Relaxed structures: Au4Se4Br3Cl

In Au4Se4Br3Cl, every Cl atom was replaced by F or I. Each began in the structure of Au4Se4Br3Cl, and the atoms and the lattice relaxed within its symmetry.

Au4Se4Br3Cl (P1), relaxed in r2SCAN:
12
Lattice="1.3427 -5.9445 0.0025 -4.3369 -3.1501 -5.1761 5.7388 2.5522 -5.0314" pbc="T T T"
Se 2.72 -4.18 -9.387
Br 2.971 -0.887 -8.339
Br -0.18 -2.981 -6.937
Se 1.407 -5.635 -5.912
Au -4.329 -3.154 -5.179
Au -0.807 -6.186 -5.136
Au 1.381 -3.269 -5.079
Au 3.557 -0.355 -5.058
Se 1.347 -0.893 -4.264
Cl 2.868 -3.565 -3.322
Br -0.21 -5.657 -1.868
Se 0.032 -2.37 -0.824

Au4Se4Br3Cl (P1), relaxed in PBEsol:
12
Lattice="1.3263 -5.8512 0.1045 -4.2711 -3.0088 -4.9077 5.8108 2.6306 -5.0211" pbc="T T T"
Se 2.857 -3.874 -9.033
Br 3.002 -0.652 -7.97
Br -0.029 -2.853 -6.816
Se 1.437 -5.473 -5.692
Au 3.622 -0.233 -4.965
Au 1.443 -3.116 -4.888
Au -4.262 -3.008 -4.905
Au -0.756 -5.988 -4.844
Se 1.427 -0.748 -4.113
Cl 2.852 -3.401 -3.076
Br -0.113 -5.572 -1.849
Se 0.014 -2.354 -0.79

Au4Se4Br3F (P1), relaxed in PBEsol:
12
Lattice="1.3591 -5.7964 0.0843 -4.1926 -2.9483 -4.9477 5.8245 2.5858 -5.1086" pbc="T T T"
Au 3.019 -6.124 -9.932
Se 2.956 -3.791 -9.107
Br 3.016 -0.616 -7.989
Br 0.013 -2.843 -6.834
Se 1.501 -5.464 -5.766
Au 1.526 -3.116 -4.973
Au 3.674 -0.225 -5.044
Au -0.663 -5.915 -4.829
Se 1.494 -0.748 -4.173
F 2.795 -3.425 -3.486
Br 0.052 -5.461 -1.911
Se 0.058 -2.304 -0.773

Au4Se4IBr3 (P1), relaxed in PBEsol:
12
Lattice="1.328 -5.8934 0.0226 -4.3616 -3.0888 -5.0792 5.7661 2.6314 -4.9254" pbc="T T T"
Au 2.722 -6.348 -9.97
Se 2.71 -3.995 -9.14
Br 2.888 -0.728 -8.066
Br -0.206 -2.886 -6.929
Se 1.371 -5.535 -5.826
Au -0.839 -6.079 -5.011
Au 1.35 -3.181 -5.039
Au 3.574 -0.283 -4.982
Se 1.361 -0.841 -4.196
I 2.987 -3.433 -3.013
Br -0.177 -5.624 -1.898
Se 0.021 -2.348 -0.812
